Relaxed structures: SrTaSbO6

In SrTaSbO6, every Sr atom was replaced by Ba or Pb. Each began in the structure of SrTaSbO6, and the atoms and the lattice relaxed within its symmetry.

SrTaSbO6 (F-43m), relaxed in PBE (GPAW):
{"group": "F-43m", "cell": {"a": 7.934}, "sites": [["O", "24g", 0.0003, 0.25, 0.75], ["Sb", "4d", 0.25, 0.25, 0.75], ["Sr", "4b", 0, 0, 0.5], ["Ta", "4c", 0.25, 0.25, 0.25]]}

SrTaSbO6 (F-43m), relaxed in LAK (VASP):
{"group": "F-43m", "cell": {"a": 7.9}, "sites": [["O", "24g", 0.0008, 0.25, 0.75], ["Sb", "4d", 0.25, 0.25, 0.75], ["Sr", "4b", 0, 0, 0.5], ["Ta", "4c", 0.25, 0.25, 0.25]]}

BaTaSbO6 (F-43m), relaxed in PBE (GPAW):
{"group": "F-43m", "cell": {"a": 8.017}, "sites": [["Ba", "4b", 0, 0, 0.5], ["O", "24g", 0.0002, 0.25, 0.25], ["Sb", "4d", 0.25, 0.25, 0.75], ["Ta", "4c", 0.25, 0.25, 0.25]]}

BaTaSbO6 (F-43m), relaxed in LAK (VASP):
{"group": "F-43m", "cell": {"a": 7.989}, "sites": [["Ba", "4b", 0, 0, 0.5], ["O", "24g", 0.0005, 0.25, 0.75], ["Sb", "4d", 0.25, 0.25, 0.75], ["Ta", "4c", 0.25, 0.25, 0.25]]}

PbTaSbO6 (F-43m), relaxed in PBE (GPAW):
{"group": "F-43m", "cell": {"a": 7.955}, "sites": [["O", "24g", 0.0002, 0.25, 0.75], ["Pb", "4b", 0, 0, 0.5], ["Sb", "4d", 0.25, 0.25, 0.75], ["Ta", "4c", 0.25, 0.25, 0.25]]}

PbTaSbO6 (F-43m), relaxed in LAK (VASP):
{"group": "F-43m", "cell": {"a": 7.934}, "sites": [["O", "24g", 0.0008, 0.25, 0.75], ["Pb", "4b", 0, 0, 0.5], ["Sb", "4d", 0.25, 0.25, 0.75], ["Ta", "4c", 0.25, 0.25, 0.25]]}

BaTaSbO6 (F-43m), held on the lattice of SrTaSbO6, relaxed in PBEsol (VASP):
{"group": "F-43m", "cell": {"a": 7.876}, "sites": [["Ba", "4b", 0, 0, 0.5], ["O", "24g", 0.0004, 0.25, 0.25], ["Sb", "4d", 0.25, 0.25, 0.75], ["Ta", "4c", 0.25, 0.25, 0.25]]}

BaTaSbO6 (F-43m), held on the lattice of SrTaSbO6, relaxed in PBE (GPAW):
{"group": "F-43m", "cell": {"a": 7.934}, "sites": [["Ba", "4b", 0, 0, 0.5], ["O", "24g", 0.0001, 0.25, 0.75], ["Sb", "4d", 0.25, 0.25, 0.75], ["Ta", "4c", 0.25, 0.25, 0.25]]}

BaTaSbO6 (F-43m), held on the lattice of SrTaSbO6, relaxed in LAK (VASP):
{"group": "F-43m", "cell": {"a": 7.9}, "sites": [["Ba", "4b", 0, 0, 0.5], ["O", "24g", 0.0007, 0.25, 0.75], ["Sb", "4d", 0.25, 0.25, 0.75], ["Ta", "4c", 0.25, 0.25, 0.25]]}
